Computed properties of CsGaSeTe (Fmmm)

This crystal was modelled from KAlSeTe (Fmmm; itself made from NaAlTe2 by substitution) by replacing K by Cs, then replacing Al by Ga.

Method
VASP relaxed the cell in PBE, with PBE PAW potentials (Ga_d, Se, Te, Cs_sv), a 450 eV cutoff, Gaussian smearing of 0.02 eV. That geometry also served for mBJ (VASP). A copy was also relaxed with the machine-learned potential PET-OMAD-S.

Computing times, on virtual CPUs of a shared server
Method | k-points | One run
PBE (VASP) | 5×5×5 | 2.7 min on 2 CPUs
mBJ (VASP) | 5×5×5 | 5.4 min on 2 CPUs
PET-OMAD-S | n/a | under 1 s on 1 CPU
One run is the wall time to compute the 8-atom cell from scratch, at fixed geometry with those k-points, plus any analysis of its bands, orbitals and charges, which differs between methods.

Spin-orbit coupling is left out of the properties listed below, though the crystal holds Te.

Structure
The crystal is orthorhombic (Fmmm). Its primitive cell in POSCAR format:
CsGaSeTe
1.0
-6.1581 0 6.6032
0 3.5373 6.6032
-6.1581 3.5373 0
Ga Cs Se Te
2 2 2 2
Direct
0.2624 0.7376 0.7376
0.7376 0.2624 0.2624
0.25 0.25 0.25
0.75 0.75 0.75
0.3615 0.3615 0.6385
0.6385 0.6385 0.3615
0.1595 0.8405 0.1595
0.8405 0.1595 0.8405

Ga has 2 Se at 2.48 and 2 Te at 2.70 Å.

Stability
At 0 K, PET-OMAD-S finds no imaginary vibration in a supercell of 64 atoms.

Properties
Property | Method and value
Band gap (eV) | PBE gives 1.27, mBJ gives 2.00
Formation energy (eV/atom) | PBE gives −0.807, PET-OMAD-S gives −0.799
Volume per atom (Å³) | PBE gives 35.96, PET-OMAD-S gives 32.71
Bulk modulus (GPa) | PET-OMAD-S gives 20
Harmonic-mean electron mass (m_e) | mBJ gives 0.570
Harmonic-mean hole mass (m_e) | PBE gives 0.53, mBJ gives 0.72

In PBE the gap is indirect; the valence edge is mainly Te p and Se p. Local-orbital PBEsol in the program SIESTA disagrees on the harmonic-mean electron mass, giving 0.381 m_e.